Crystal record: Ni3Pt5Si4 (C2)

Ni3Pt5Si4 was built from Pt2Si (I4/mmm) by replacing 37.5% of the Pt by Ni in an ordered pattern, then rearranging the Pt and Ni atoms into a pattern of space group C2.

r2SCAN: meta-GGA DFT (our DFT code), gave the structure
HSE06: hybrid DFT (our DFT code), at the r2SCAN geometry
PBEsol: plane-wave DFT (our DFT code), relaxed for itself

Computing times, on virtual CPUs of a shared AMD EPYC server
Method | k-points | One run
r2SCAN (our DFT code) | 6×6×6 | 2.6 min on 1 CPU
r2SCAN (GPAW) | 6×6×6 | not given
PBEsol (our DFT code) | 6×6×6 | 96 s on 1 CPU
LAK (VASP) | 6×6×6 | not given
HSE06 (our DFT code) | 6×6×6 | 2.1 min on 8 CPUs
One run is the wall time to compute the 12-atom cell from scratch, at fixed geometry with those k-points, plus any analysis of its bands, orbitals and charges, which differs between methods.

The properties listed below are for a state with no moment on Ni. HSE06 tends to make a metal's bands too wide and its moments too large, so a GGA is often nearer to measurement. The density of states is a broadened average over interpolated bands, and can be 20% or more from the value at the Fermi level itself.

Property | Method and value
Formation energy (eV/atom) | r2SCAN gives −0.628, PBEsol gives −0.633
Volume per atom (Å³) | r2SCAN gives 14.27, PBEsol gives 14.14
Bulk modulus (GPa) | PBEsol gives 212
Density of states within 0.4 eV of E_F (states/eV per atom) | r2SCAN gives 0.37, HSE06 gives 0.28, PBEsol gives 0.38
Shear modulus (GPa) | PBEsol gives 64
Debye temperature from elasticity (K) | PBEsol gives 316

It has no band gap in r2SCAN, and the states at the Fermi level are mainly Ni d and Pt d. It has none in HSE06 either.

At 0 K, PBEsol finds no imaginary vibration at the zone centre. In r2SCAN another ordering, of space group I-42m, lies 22 meV/atom lower.

The crystal is monoclinic (C2). Its primitive cell in POSCAR format:
Ni3Pt5Si4
1.0
3.8844 -3.91 0
-3.8529 -3.8784 0
0.0158 -3.8942 -5.6836
Si Pt Ni
4 5 3
Direct
0.9839 0.0151 0.0016
0.2429 0.756 0.4896
0.5016 0.4703 0.0016
0.7545 0.2414 0.4896
0.8703 0.8703 0.7465
0.1208 0.6208 0.2455
0.3703 0.3703 0.7465
0.371 0.871 0.7452
0.621 0.621 0.2451
0.6177 0.1177 0.2518
0.8735 0.3735 0.74
0.1211 0.1211 0.2449